Relaxed structures: CoNiSi2

One point defect at a time was put into CoNiSi2: Ni-on-Co antisite; Ni vacancy. The perfect cell has 32 atoms. Its lattice was held, and the atoms relaxed.

A neutral Ni-on-Co antisite in CoNiSi2 (Pmm2), 32-atom cell, spin-polarized, relaxed in PBEsol (VASP):
{"group": "Fmm2", "cell": {"a": 11.464, "b": 13.162, "c": 9.411}, "sites": [["Co", "4a", 0, 0, 0.8308], ["Co", "8b", 0.25, 0.25, 0.3307], ["Co", "8c", 0, 0.2485, 0.3316], ["Co", "8d", 0.2455, 0, 0.8313], ["Ni", "4a", 0, 0, 0.3296], ["Ni", "16e", 0.1242, 0.1237, 0.1705], ["Ni", "16e", 0.1249, 0.1255, 0.6692], ["Si", "4a", 0, 0, 0.0764], ["Si", "4a", 0, 0, 0.5818], ["Si", "8b", 0.25, 0.25, 0.0801], ["Si", "8c", 0, 0.2498, 0.0796], ["Si", "8d", 0.2498, 0, 0.5794], ["Si", "16e", 0.1241, 0.1256, 0.9194], ["Si", "16e", 0.1276, 0.125, 0.4199]]}

A neutral Ni vacancy in CoNiSi2 (Pmm2), 32-atom cell, spin-polarized, relaxed in PBEsol (VASP):
{"group": "Fmm2", "cell": {"a": 11.464, "b": 13.162, "c": 9.411}, "sites": [["Co", "16e", 0.1248, 0.1258, 0.0818], ["Co", "16e", 0.1256, 0.1229, 0.5798], ["Ni", "4a", 0, 0, 0.9202], ["Ni", "8b", 0.25, 0.25, 0.4197], ["Ni", "8c", 0, 0.2465, 0.419], ["Ni", "8d", 0.2487, 0, 0.9192], ["Si", "4a", 0, 0, 0.1704], ["Si", "4a", 0, 0, 0.6666], ["Si", "8b", 0.25, 0.25, 0.1708], ["Si", "8c", 0, 0.2479, 0.6683], ["Si", "8d", 0.2498, 0, 0.6694], ["Si", "16e", 0.123, 0.1217, 0.331], ["Si", "16e", 0.1236, 0.1257, 0.83]]}
